Relaxed structures: MgHfTi2O7

One point defect at a time was put into MgHfTi2O7: O vacancy (site 2 of 4); Ti vacancy; Li interstitial. The perfect cell has 33 atoms. Its lattice was held, and the atoms relaxed.

A neutral O vacancy (site 2 of 4) in MgHfTi2O7 (C2), 33-atom cell, relaxed in HSE06:
32
Lattice="-5.3497 0 -5.1023 -4.1602 -4.418 5.0734 -4.1602 4.418 5.0734" pbc="T T T"
Ti -4.16 0.027 -3.116
O -5.867 -0.049 -2.525
Ti -7.552 -0.056 -1.969
O -3.307 0.053 -1.362
O -7.544 1.496 -1.025
O -7.613 -1.564 -0.878
Mg -6.204 -2.759 -0.095
Hf -9.502 -1.672 0.032
Hf -6.388 2.809 -0.018
O -5.033 -1.488 0.936
O -8.294 2.996 0.863
O -5.211 1.546 1.057
O -9.327 -0.037 1.347
O -3.009 -0.013 1.399
Ti -5.116 -0.016 1.994
O -6.815 -0.164 2.553
Ti -8.516 -0.045 3.06
O -4.307 -0.065 3.717
O -10.668 -0.013 3.653
O -8.48 1.516 4.019
O -5.443 2.904 4.013
O -5.299 -2.91 4.072
O -8.631 -1.505 4.121
Hf -7.307 2.831 5.039
Mg -7.343 -2.744 5.09
Mg -4.173 1.666 5.052
O -6.053 -1.503 6.053
O -6.097 1.562 6.079
O -10.437 0.081 6.408
Ti -6.135 0.012 7.047
O -7.864 -0.034 7.493
Ti -9.55 0.013 8.121

A neutral O vacancy (site 2 of 4) in MgHfTi2O7 (C2), 33-atom cell, relaxed in PBEsol:
32
Lattice="-5.3569 0 -5.1047 -4.1549 -4.4081 5.0643 -4.1549 4.4081 5.0643" pbc="T T T"
Ti -4.15 0.03 -3.101
O -5.881 0.117 -2.605
Ti -7.564 -0.029 -1.992
O -3.322 0.037 -1.359
O -7.574 1.517 -1.009
O -7.594 -1.551 -0.925
Mg -6.227 -2.759 -0.095
Hf -9.501 -1.654 -0.001
Hf -6.39 2.803 -0.014
O -5.032 -1.504 0.932
O -8.295 2.965 0.917
O -5.212 1.554 1.06
O -9.327 -0.035 1.321
O -3.013 -0.017 1.375
Ti -5.105 -0.02 1.987
O -6.808 -0.188 2.555
Ti -8.518 -0.06 3.042
O -10.672 -0.02 3.649
O -4.294 -0.062 3.712
O -8.48 1.511 4
O -5.441 2.879 4.006
O -5.294 -2.9 4.056
O -8.64 -1.528 4.105
Hf -7.306 2.807 5.03
Mg -7.335 -2.748 5.08
Mg -4.166 1.659 5.057
O -6.029 -1.524 6.046
O -6.087 1.565 6.078
O -10.428 0.08 6.388
Ti -6.111 0 7.039
O -7.853 -0.058 7.468
Ti -9.537 0.001 8.1

A neutral O vacancy (site 2 of 4) in MgHfTi2O7 (C2), 33-atom cell, relaxed in r2SCAN:
32
Lattice="-5.366 0 -5.105 -4.1675 -4.4117 5.0703 -4.1675 4.4117 5.0703" pbc="T T T"
Ti -4.169 0.03 -3.11
O -5.885 -0.017 -2.537
Ti -7.581 -0.054 -1.978
O -3.324 0.05 -1.358
O -7.573 1.509 -1.026
O -7.631 -1.573 -0.89
Mg -6.217 -2.755 -0.103
Hf -9.529 -1.673 0.025
Hf -6.404 2.803 -0.018
O -5.037 -1.502 0.937
O -8.312 2.973 0.887
O -5.219 1.559 1.063
O -9.348 -0.032 1.329
O -3.012 -0.009 1.384
Ti -5.121 -0.017 1.996
O -6.827 -0.182 2.551
Ti -8.536 -0.051 3.046
O -4.313 -0.06 3.721
O -10.696 -0.01 3.656
O -8.498 1.522 4.003
O -5.454 2.889 4.002
O -5.323 -2.892 4.061
O -8.658 -1.521 4.109
Hf -7.32 2.821 5.034
Mg -7.358 -2.742 5.089
Mg -4.179 1.661 5.052
O -6.059 -1.518 6.063
O -6.098 1.573 6.08
O -10.461 0.091 6.39
Ti -6.139 0.012 7.05
O -7.881 -0.03 7.478
Ti -9.571 0.015 8.105

A neutral Ti vacancy in MgHfTi2O7 (C2), 33-atom cell, spin-polarized, relaxed in HSE06:
32
Lattice="-5.3497 0 -5.1023 -4.1602 -4.418 5.0734 -4.1602 4.418 5.0734" pbc="T T T"
O -5.653 -0.537 -2.492
Ti -7.43 -0.11 -2.017
O -3.365 0.096 -1.21
O -7.128 1.455 -1.241
O -7.659 -1.583 -0.97
Hf -6.215 2.841 -0.04
Mg -6.335 -2.804 0.071
O -8.167 2.548 0.57
O -8.225 -2.645 0.911
O -5.117 -1.434 1.03
O -4.997 1.599 1.02
O -9.442 0.022 1.341
O -2.941 -0.052 1.426
Ti -5.107 0.089 2.013
O -6.814 0.168 2.514
Ti -8.543 0.068 3.005
O -10.652 0.002 3.678
O -4.289 0.073 3.742
O -5.447 -2.862 4.007
O -8.52 -1.411 4.02
O -8.625 1.554 4.064
O -5.621 2.91 4.053
Hf -4.276 -1.56 5.046
Mg -7.351 -2.672 5.073
Mg -4.472 1.651 5.125
Hf -7.445 2.785 5.1
O -6.09 -1.51 6.089
O -6.269 1.506 6.135
O -10.216 -0.031 6.368
Ti -6.192 -0.029 7.144
O -7.855 -0.118 7.758
Ti -9.616 -0.005 8.093

A neutral Ti vacancy in MgHfTi2O7 (C2), 33-atom cell, spin-polarized, relaxed in PBEsol:
32
Lattice="-5.3569 0 -5.1047 -4.1549 -4.4081 5.0643 -4.1549 4.4081 5.0643" pbc="T T T"
O -5.612 -0.615 -2.731
Ti -7.231 -0.257 -2.134
O -3.356 0.069 -1.224
O -6.921 1.278 -1.225
O -7.726 -1.703 -1.004
Hf -6.205 2.803 -0.05
Mg -6.309 -2.793 0.082
O -8.114 2.438 0.468
O -8.137 -2.369 1
O -5.126 -1.378 1.013
O -4.947 1.657 1.065
O -9.473 0.063 1.349
O -2.923 -0.039 1.44
Ti -5.086 0.129 2.038
O -6.828 0.216 2.474
Ti -8.543 0.063 2.989
O -10.695 -0.03 3.684
O -4.346 0.086 3.782
O -5.419 -2.849 4.044
O -8.514 -1.453 3.959
O -5.62 2.834 4.012
O -8.629 1.504 4.117
Hf -4.309 -1.503 5.047
Mg -7.33 -2.703 5.054
Hf -7.46 2.836 5.054
Mg -4.488 1.666 5.156
O -6.134 -1.449 6.074
O -6.274 1.604 6.204
O -10.283 -0.03 6.352
Ti -6.268 0.022 7.163
O -7.943 -0.077 7.724
Ti -9.757 -0.013 8.119

A neutral Ti vacancy in MgHfTi2O7 (C2), 33-atom cell, spin-polarized, relaxed in r2SCAN:
32
Lattice="-5.366 0 -5.105 -4.1675 -4.4117 5.0703 -4.1675 4.4117 5.0703" pbc="T T T"
O -5.606 -0.573 -2.48
Ti -7.432 -0.129 -2.035
O -7.119 1.442 -1.257
O -3.391 0.083 -1.222
O -7.671 -1.614 -0.994
Hf -6.232 2.834 -0.039
Mg -6.356 -2.8 0.078
O -8.177 2.542 0.549
O -8.247 -2.619 0.914
O -5.125 -1.426 1.038
O -4.995 1.611 1.027
O -9.466 0.033 1.327
O -2.904 -0.042 1.409
Ti -5.118 0.1 2.03
O -6.827 0.189 2.533
Ti -8.575 0.071 2.993
O -10.686 0 3.678
O -4.263 0.076 3.744
O -5.467 -2.841 4
O -8.542 -1.418 4.006
O -5.638 2.872 4.033
O -8.673 1.57 4.054
Mg -7.363 -2.682 5.056
Hf -4.288 -1.556 5.054
Mg -4.48 1.654 5.136
Hf -7.471 2.793 5.074
O -6.104 -1.512 6.087
O -6.291 1.522 6.138
O -10.248 -0.024 6.353
Ti -6.229 -0.021 7.15
O -7.895 -0.12 7.762
Ti -9.676 -0.008 8.093

A neutral Li interstitial in MgHfTi2O7 (C2), 33-atom cell, spin-polarized, relaxed in PBEsol:
34
Lattice="-5.3569 0 -5.1047 -4.1549 -4.4081 5.0643 -4.1549 4.4081 5.0643" pbc="T T T"
Ti -4.128 -0.015 -3.089
O -5.841 0.016 -2.559
Ti -7.567 -0.011 -2.058
O -3.217 0.129 -1.429
O -7.616 1.571 -1.133
O -7.568 -1.52 -1.05
Hf -9.42 -1.646 -0.074
Mg -6.34 -2.772 -0.044
Hf -6.411 2.744 -0.005
O -5.09 -1.486 0.849
O -8.25 -2.87 1.019
O -8.293 2.889 0.968
O -9.315 -0.042 1.285
O -5.52 1.509 1.336
O -3.116 0.045 1.416
Li -3.58 2.172 1.479
Ti -5.261 -0.127 2.066
O -6.878 -0.614 2.745
Ti -8.677 -0.003 3.121
O -4.996 -2.869 3.686
O -10.677 -0.021 3.67
O -4.331 -0.014 3.729
O -8.397 1.602 3.91
Mg -6.895 -2.244 3.997
O -5.425 2.913 4.126
O -8.708 -1.572 4.235
Mg -4.163 1.65 5.041
Hf -7.324 2.924 5.043
O -6.025 -1.57 5.755
O -6.229 1.589 6.138
O -10.317 -0.026 6.351
Ti -5.984 -0.018 6.932
O -7.736 -0.521 7.421
Ti -9.374 -0.127 7.999

A neutral Li interstitial in MgHfTi2O7 (C2), 33-atom cell, spin-polarized, relaxed in r2SCAN:
34
Lattice="-5.366 0 -5.105 -4.1675 -4.4117 5.0703 -4.1675 4.4117 5.0703" pbc="T T T"
Ti -4.141 -0.016 -3.089
O -5.852 0.01 -2.558
Ti -7.578 -0.012 -2.056
O -3.226 0.134 -1.43
O -7.63 1.569 -1.128
O -7.586 -1.518 -1.04
Hf -9.443 -1.648 -0.068
Mg -6.36 -2.77 -0.036
Hf -6.422 2.745 -0.002
O -5.104 -1.485 0.85
O -8.271 -2.874 1.023
O -8.312 2.896 0.966
O -9.343 -0.036 1.287
O -5.54 1.509 1.347
O -3.122 0.052 1.42
Li -3.586 2.163 1.469
Ti -5.283 -0.13 2.074
O -6.888 -0.632 2.761
Ti -8.696 0 3.128
O -5.013 -2.871 3.689
O -10.701 -0.012 3.685
O -4.346 -0.012 3.733
O -8.411 1.611 3.909
Mg -6.917 -2.251 4.012
O -5.436 2.924 4.14
O -8.731 -1.581 4.242
Mg -4.17 1.656 5.043
Hf -7.344 2.929 5.051
O -6.039 -1.576 5.761
O -6.254 1.598 6.156
O -10.34 -0.025 6.364
Ti -6.003 -0.014 6.944
O -7.766 -0.542 7.422
Ti -9.39 -0.127 8.008
